Monoclinic Mg2Nb2VO8 from first principles

The starting structure is Materials Project mp-1046836.

Method
VASP relaxed the atoms and the lattice in PBE+U, with PBE PAW potentials (O, Mg, V_pv, Nb_pv), a 520 eV cutoff, Gaussian smearing of 0.05 eV, U = 3.25 eV on V d and 4×4×4 k-points along the computed cell's own vectors. r2SCAN was run once at that geometry, with no U, from the same starting spins. The spins are collinear and spin–orbit coupling is left out, so no moment has an orbital part. An atom's moment is the part within a sphere round it, so the atoms' moments needn't add up to the cell's. In a test, such moments on V to Ni lay typically 0.2 to 0.4 μB from measured ordered moments. In a test, a search of spin orders like the one below ended with antiparallel spins for three in four known antiferromagnets, and with parallel ones for seven in eight ferromagnets.

Computing times, on virtual CPUs of a shared server
Method | k-points | Work | Runs | Total CPU time
PBE+U (VASP) | 4×4×4 | 1 cell of 26 atoms, relaxed | 5 | 4.1 h
r2SCAN (VASP) | 4×4×4 | 1 cell of 26 atoms, fixed geometry | 1 | 95 min
A total includes any relaxation, mostly from another method's geometry, and further runs for band edges, spin states, other properties or references, whose cells and meshes can differ.

The PBE+U formation energy is against the pure elements, each relaxed by the same method but with no U on V. It includes the fitted corrections of Wang et al. (2021) that the Materials Project uses: −0.687 eV for each O and −1.700 eV for each V. In a test on known compounds, such values lay typically 0.05 eV per atom from measured enthalpies, and over 0.18 in one case of ten. It doesn't show whether the crystal is stable against other compounds.

Results
Net spin moment of the 26-atom cell: PBE+U gives 0.00 μB, r2SCAN gives 0.00 μB
Formation energy: PBE+U gives −2.962 eV/atom
Volume: PBE+U gives 11.71 Å³ per atom

In PBE+U the state given has antiparallel spins that cancel, and a gap at the computed k-points. Its spins started with sizes of 3 μB on V. The crystal was first relaxed from a start with parallel spins, and one other pattern of signs was then tried at that geometry. That lay 34 meV per atom of V below the first state, so it was relaxed in its turn and is the one given. The first had parallel spins, with a net moment of 6.00 μB for this cell. An order that wasn't tried may lie lower. The relaxation kept the symmetry of the atoms and their starting spins. Any distortions of under 0.02 Å were then averaged out.

Structure
The crystal is monoclinic (C2/c). Its 26-atom cell in extended XYZ format, in Å:
26
Lattice="9.6664 -3.0219 -0.0243 9.6664 3.0219 -0.0243 -0.0592 0 5.2106" pbc="T T T"
O 11.01 2.353 4.749
O 8.234 2.353 3.018
O 8.264 -2.353 0.413
O 11.04 -2.353 2.144
O 10.801 0.752 2.09
O 8.502 0.752 0.467
O 8.472 -0.752 3.072
O 10.772 -0.752 4.696
O 3.61 -0.635 2.811
O 15.634 -0.635 4.956
O 13.334 -0.876 3.163
O 5.91 -0.876 4.605
O 5.94 0.876 1.999
O 13.363 0.876 0.558
O 3.64 0.635 0.206
O 15.664 0.635 2.351
Mg 5.222 -0.85 1.275
Mg 14.081 -0.85 1.282
Mg 14.052 0.85 3.887
Mg 5.192 0.85 3.88
V 9.652 -0.887 1.278
V 9.622 0.887 3.884
Nb 11.915 2.002 1.294
Nb 7.389 2.002 1.263
Nb 7.359 -2.002 3.868
Nb 11.885 -2.002 3.899

Spin moments in μB, in the same order of atoms:
PBE+U: 0.01 0.01 −0.01 −0.01 0.00 0.00 0.00 0.00 0.00 0.00 0.00 0.00 0.00 0.00 0.00 0.00 0.00 0.00 0.00 0.00 2.62 −2.62 −0.01 −0.01 0.01 0.01
r2SCAN: 0.01 0.01 −0.01 −0.01 0.00 0.00 0.00 0.00 0.00 0.00 0.00 0.00 0.00 0.00 0.00 0.00 0.00 0.00 0.00 0.00 2.51 −2.51 −0.02 −0.02 0.02 0.02